Relaxed structures: HfNbSn2S8

In HfNbSn2S8, one Sn atom in 6 (site 2 of 2) was replaced by V, Sb or Bi. All runs used one cell of 36 atoms, in which the atoms and the lattice relaxed.

HfNbSn2S8 (P3m1), relaxed in r2SCAN+D3(BJ):
{"group": "P3m1", "cell": {"a": 3.585, "c": 23.834}, "sites": [["Hf", "1a", 0, 0, 0.0606], ["Nb", "1b", "1/3", "2/3", 0.8135], ["S", "1a", 0, 0, 0.3736], ["S", "1a", 0, 0, 0.8736], ["S", "1b", "1/3", "2/3", 0.1216], ["S", "1b", "1/3", "2/3", 0.627], ["S", "1c", "2/3", "1/3", 0.2488], ["S", "1c", "2/3", "1/3", 0.5023], ["S", "1c", "2/3", "1/3", 0.7535], ["S", "1c", "2/3", "1/3", 0.9995], ["Sn", "1a", 0, 0, 0.5647], ["Sn", "1b", "1/3", "2/3", 0.3113]]}

HfNbSn2S8 (P3m1), relaxed in rVV10:
{"group": "P3m1", "cell": {"a": 3.644, "c": 23.688}, "sites": [["Hf", "1a", 0, 0, 0.0607], ["Nb", "1b", "1/3", "2/3", 0.8135], ["S", "1a", 0, 0, 0.3758], ["S", "1a", 0, 0, 0.8745], ["S", "1b", "1/3", "2/3", 0.1225], ["S", "1b", "1/3", "2/3", 0.6284], ["S", "1c", "2/3", "1/3", 0.2474], ["S", "1c", "2/3", "1/3", 0.4999], ["S", "1c", "2/3", "1/3", 0.7526], ["S", "1c", "2/3", "1/3", 0.9988], ["Sn", "1a", 0, 0, 0.5642], ["Sn", "1b", "1/3", "2/3", 0.3117]]}

HfNbSn2S8 (P3m1), relaxed in HSE06+D3(BJ):
{"group": "P3m1", "cell": {"a": 3.54, "c": 23.033}, "sites": [["Hf", "1a", 0, 0, 0.9396], ["Nb", "1b", "1/3", "2/3", 0.1862], ["S", "1a", 0, 0, 0.1239], ["S", "1a", 0, 0, 0.6242], ["S", "1b", "1/3", "2/3", 0.3712], ["S", "1b", "1/3", "2/3", 0.8759], ["S", "1c", "2/3", "1/3", 0.0034], ["S", "1c", "2/3", "1/3", 0.2486], ["S", "1c", "2/3", "1/3", 0.4999], ["S", "1c", "2/3", "1/3", 0.753], ["Sn", "1a", 0, 0, 0.4355], ["Sn", "1b", "1/3", "2/3", 0.6886]]}

V substituting for Sn (site 2 of 2) in HfNbSn2S8 (P3m1), 1 in 6, spin-polarized, relaxed in r2SCAN+D3(BJ):
{"group": "P31m", "cell": {"a": 6.207, "c": 23.571}, "sites": [["Hf", "1a", 0, 0, 0.0606], ["Hf", "2b", "1/3", "2/3", 0.0608], ["Nb", "3c", 0, 0.3544, 0.8115], ["S", "1a", 0, 0, 0.3767], ["S", "1a", 0, 0, 0.8665], ["S", "2b", "1/3", "2/3", 0.377], ["S", "2b", "1/3", "2/3", 0.8738], ["S", "3c", 0, 0.311, 0.6243], ["S", "3c", 0, 0.3332, 0.1223], ["S", "3c", 0, 0.6666, 0.2506], ["S", "3c", 0, 0.6667, 0.9987], ["S", "3c", 0, 0.667, 0.7507], ["S", "3c", 0, 0.6807, 0.5048], ["Sn", "2b", "1/3", "2/3", 0.567], ["Sn", "3c", 0, 0.3334, 0.3139], ["V", "1a", 0, 0, 0.5586]]}

V substituting for Sn (site 2 of 2) in HfNbSn2S8 (P3m1), 1 in 6, spin-polarized, relaxed in rVV10:
{"group": "P31m", "cell": {"a": 6.299, "c": 23.505}, "sites": [["Hf", "1a", 0, 0, 0.0608], ["Hf", "2b", "1/3", "2/3", 0.061], ["Nb", "3c", 0, 0.3539, 0.8118], ["S", "1a", 0, 0, 0.3781], ["S", "1a", 0, 0, 0.8686], ["S", "2b", "1/3", "2/3", 0.3789], ["S", "2b", "1/3", "2/3", 0.8751], ["S", "3c", 0, 0.2949, 0.6245], ["S", "3c", 0, 0.3332, 0.1233], ["S", "3c", 0, 0.6663, 0.2489], ["S", "3c", 0, 0.6667, 0.9983], ["S", "3c", 0, 0.6687, 0.7505], ["S", "3c", 0, 0.6859, 0.5026], ["Sn", "2b", "1/3", "2/3", 0.5704], ["Sn", "3c", 0, 0.3336, 0.3139], ["V", "1a", 0, 0, 0.5504]]}

Sb substituting for Sn (site 2 of 2) in HfNbSn2S8 (P3m1), 1 in 6, relaxed in r2SCAN+D3(BJ):
{"group": "P31m", "cell": {"a": 6.219, "c": 23.812}, "sites": [["Hf", "1a", 0, 0, 0.0608], ["Hf", "2b", "1/3", "2/3", 0.0608], ["Nb", "3c", 0, 0.3316, 0.8139], ["S", "1a", 0, 0, 0.3737], ["S", "1a", 0, 0, 0.8742], ["S", "2b", "1/3", "2/3", 0.3738], ["S", "2b", "1/3", "2/3", 0.8738], ["S", "3c", 0, 0.3334, 0.1218], ["S", "3c", 0, 0.3397, 0.6273], ["S", "3c", 0, 0.6599, 0.5006], ["S", "3c", 0, 0.6666, 0.7539], ["S", "3c", 0, 0.6666, 0.249], ["S", "3c", 0, 0.6667, 0.9997], ["Sb", "1a", 0, 0, 0.564], ["Sn", "2b", "1/3", "2/3", 0.564], ["Sn", "3c", 0, 0.3333, 0.3114]]}

Sb substituting for Sn (site 2 of 2) in HfNbSn2S8 (P3m1), 1 in 6, relaxed in rVV10:
{"group": "P31m", "cell": {"a": 6.321, "c": 23.676}, "sites": [["Hf", "1a", 0, 0, 0.0611], ["Hf", "2b", "1/3", "2/3", 0.061], ["Nb", "3c", 0, 0.6685, 0.8141], ["S", "1a", 0, 0, 0.3757], ["S", "1a", 0, 0, 0.8753], ["S", "2b", "1/3", "2/3", 0.3757], ["S", "2b", "1/3", "2/3", 0.8748], ["S", "3c", 0, 0.3333, 0.9991], ["S", "3c", 0, 0.3333, 0.2474], ["S", "3c", 0, 0.3334, 0.7533], ["S", "3c", 0, 0.341, 0.498], ["S", "3c", 0, 0.6593, 0.6287], ["S", "3c", 0, 0.6666, 0.1227], ["Sb", "1a", 0, 0, 0.5634], ["Sn", "2b", "1/3", "2/3", 0.5634], ["Sn", "3c", 0, 0.6668, 0.3116]]}

Sb substituting for Sn (site 2 of 2) in HfNbSn2S8 (P3m1), 1 in 6, relaxed in HSE06+D3(BJ):
{"group": "P31m", "cell": {"a": 6.14, "c": 22.999}, "sites": [["Hf", "1a", 0, 0, 0.9393], ["Hf", "2b", "1/3", "2/3", 0.9394], ["Nb", "3c", 0, 0.3249, 0.1862], ["S", "1a", 0, 0, 0.1228], ["S", "1a", 0, 0, 0.6241], ["S", "2b", "1/3", "2/3", 0.1246], ["S", "2b", "1/3", "2/3", 0.6241], ["S", "3c", 0, 0.3334, 0.8756], ["S", "3c", 0, 0.3387, 0.3707], ["S", "3c", 0, 0.6605, 0.5012], ["S", "3c", 0, 0.6654, 0.2485], ["S", "3c", 0, 0.6666, 0.7528], ["S", "3c", 0, 0.6667, 0.0031], ["Sb", "1a", 0, 0, 0.4359], ["Sn", "2b", "1/3", "2/3", 0.4359], ["Sn", "3c", 0, 0.3333, 0.6885]]}

Bi substituting for Sn (site 2 of 2) in HfNbSn2S8 (P3m1), 1 in 6, relaxed in r2SCAN+D3(BJ):
{"group": "P31m", "cell": {"a": 6.25, "c": 23.778}, "sites": [["Bi", "1a", 0, 0, 0.5635], ["Hf", "1a", 0, 0, 0.0607], ["Hf", "2b", "1/3", "2/3", 0.0608], ["Nb", "3c", 0, 0.3462, 0.8143], ["S", "1a", 0, 0, 0.3732], ["S", "1a", 0, 0, 0.8717], ["S", "2b", "1/3", "2/3", 0.373], ["S", "2b", "1/3", "2/3", 0.875], ["S", "3c", 0, 0.3333, 0.1213], ["S", "3c", 0, 0.3527, 0.6289], ["S", "3c", 0, 0.6452, 0.4994], ["S", "3c", 0, 0.6667, 0.9998], ["S", "3c", 0, 0.6668, 0.2487], ["S", "3c", 0, 0.669, 0.7549], ["Sn", "2b", "1/3", "2/3", 0.5642], ["Sn", "3c", 0, 0.3332, 0.311]]}

Bi substituting for Sn (site 2 of 2) in HfNbSn2S8 (P3m1), 1 in 6, relaxed in rVV10:
{"group": "P31m", "cell": {"a": 6.348, "c": 23.635}, "sites": [["Bi", "1a", 0, 0, 0.5627], ["Hf", "1a", 0, 0, 0.0611], ["Hf", "2b", "1/3", "2/3", 0.061], ["Nb", "3c", 0, 0.6764, 0.8145], ["S", "1a", 0, 0, 0.3754], ["S", "1a", 0, 0, 0.8768], ["S", "2b", "1/3", "2/3", 0.3752], ["S", "2b", "1/3", "2/3", 0.8743], ["S", "3c", 0, 0.3332, 0.2471], ["S", "3c", 0, 0.3333, 0.9991], ["S", "3c", 0, 0.3339, 0.754], ["S", "3c", 0, 0.3553, 0.4968], ["S", "3c", 0, 0.6473, 0.6301], ["S", "3c", 0, 0.6666, 0.1223], ["Sn", "2b", "1/3", "2/3", 0.5637], ["Sn", "3c", 0, 0.6669, 0.3114]]}

Bi substituting for Sn (site 2 of 2) in HfNbSn2S8 (P3m1), 1 in 6, relaxed in HSE06+D3(BJ):
{"group": "P31m", "cell": {"a": 6.169, "c": 22.979}, "sites": [["Bi", "1a", 0, 0, 0.437], ["Hf", "1a", 0, 0, 0.9392], ["Hf", "2b", "1/3", "2/3", 0.9393], ["Nb", "3c", 0, 0.6803, 0.1858], ["S", "1a", 0, 0, 0.1216], ["S", "1a", 0, 0, 0.6246], ["S", "2b", "1/3", "2/3", 0.1249], ["S", "2b", "1/3", "2/3", 0.6249], ["S", "3c", 0, 0.3332, 0.753], ["S", "3c", 0, 0.3334, 0.003], ["S", "3c", 0, 0.3356, 0.2474], ["S", "3c", 0, 0.3552, 0.5027], ["S", "3c", 0, 0.6487, 0.3693], ["S", "3c", 0, 0.6666, 0.876], ["Sn", "2b", "1/3", "2/3", 0.4357], ["Sn", "3c", 0, 0.6669, 0.6887]]}
